In2Ga3AlAs3P3 (P1)

In2Ga3AlAs3P3 was modelled from In2Ga3AlAs6 (C2; itself made from InAs by substitution) by replacing 50% of the As by P in an ordered pattern.

How was it computed?
PBE: plane-wave DFT (VASP), gave the structure
HSE06@PBE: hybrid DFT (GPAW), at the PBE geometry

Computing times, on virtual CPUs of a shared server
Method | k-points | One run
PBE (VASP) | 4×4×4 | not given
rSCAN (GPAW) | 4×4×4 | 16 min on 8 CPUs
HSE06@PBE (GPAW) | 2×2×2 | 1.9 min on 2 CPUs
One run is the wall time to compute the 12-atom cell from scratch, at fixed geometry with those k-points, plus any analysis of its bands, orbitals and charges, which differs between methods.

The formation energy's elemental references include orthorhombic P.

Where are the atoms?
data_In2Ga3AlAs3P3
_symmetry_space_group_name_H-M 'P1'
_symmetry_Int_Tables_number 1
_cell_length_a 5.77
_cell_length_b 5.785
_cell_length_c 9.09
_cell_angle_alpha 71.46
_cell_angle_beta 89.73
_cell_angle_gamma 90
loop_
_atom_site_label
_atom_site_fract_x
_atom_site_fract_y
_atom_site_fract_z
Al1 0.5155 0.6697 0.6638
Ga1 0.9847 0.1668 0.6695
Ga2 0.4954 0.9912 0.9979
Ga3 0.0044 0.8228 0.3355
P1 0.7661 0.5087 0.5071
As1 0.2348 0.9822 0.5115
P2 0.7326 0.8475 0.8262
P3 0.2498 0.6867 0.1666
As2 0.2671 0.3283 0.8217
As3 0.7497 0.1439 0.1667
In1 0.002 0.5123 0.9937
In2 0.4979 0.34 0.3396

What does the calculation predict?
Property | Method and value
Band gap (eV) | PBE gives 0.71, HSE06@PBE gives 1.44
Formation energy (eV/atom) | PBE gives −0.346
Volume per atom (Å³) | PBE gives 23.97

In PBE the gap is direct; the valence edge is mainly As p and P p; the conduction edge is mainly Ga s, P s and As s.

What is known of its stability?
At 0 K, the machine-learned potential PET-MAD-S 1.6+D3(BJ) finds no imaginary vibration in a supercell of 24 atoms. Its PBE energy of mixing from In2Ga3AlAs6 and In2Ga3AlP6 in the C2 structure is +5 meV/atom.